Crystal record: HfTiRu2Si4 (Pm)

This crystal was built from HfTiNi2Si4 (Pm; itself made from NiSi by substitution) by replacing Ni by Ru.

We optimised the atoms and lattice with plane-wave PBE in VASP, keeping the symmetry. We then ran SCAN (VASP) on the result. For comparison we relaxed it with the machine-learned potential PET-OMat-S.

Computing times, on virtual CPUs of a shared server
Method | k-points | One run
PBE (VASP) | 6×13×6 | 2.6 min on 4 CPUs
SCAN (VASP) | 6×13×6 | 4.6 min on 12 CPUs
PET-OMat-S | n/a | under 1 s on 1 CPU
One run is the wall time to compute the 8-atom cell from scratch, at fixed geometry with those k-points, plus any analysis of its bands, orbitals and charges, which differs between methods.

The density of states is a broadened average over interpolated bands, and can be 20% or more from the value at the Fermi level itself.

Method | Formation energy (eV/atom) | Volume per atom (Å³) | Bulk modulus (GPa) | Density of states at E_F (states/eV per atom)
PBE | −0.533 | 15.26 | n/a | 0.47
PET-OMat-S | −0.534 | 15.25 | 160 | n/a
SCAN | n/a | n/a | n/a | 0.40

It has no band gap in PBE.

At 0 K, PET-OMat-S finds no imaginary vibration in a supercell of 16 atoms.

The crystal is monoclinic (Pm). Its primitive cell in JSON:
{"lattice_angstrom": [[5.8225, 0.0, -0.0061], [0.0, 3.0511, 0.0], [-0.0314, 0.0, 6.8703]], "species": ["Si", "Si", "Si", "Si", "Ti", "Ru", "Ru", "Hf"], "fractional": [[0.8249, 0.5, 0.5809], [0.1615, 0.0, 0.4776], [0.3227, 0.5, 0.9241], [0.6788, 0.0, 0.019], [0.9991, 0.5, 0.1881], [0.5061, 0.0, 0.6845], [0.0099, 0.0, 0.8149], [0.4969, 0.5, 0.3108]]}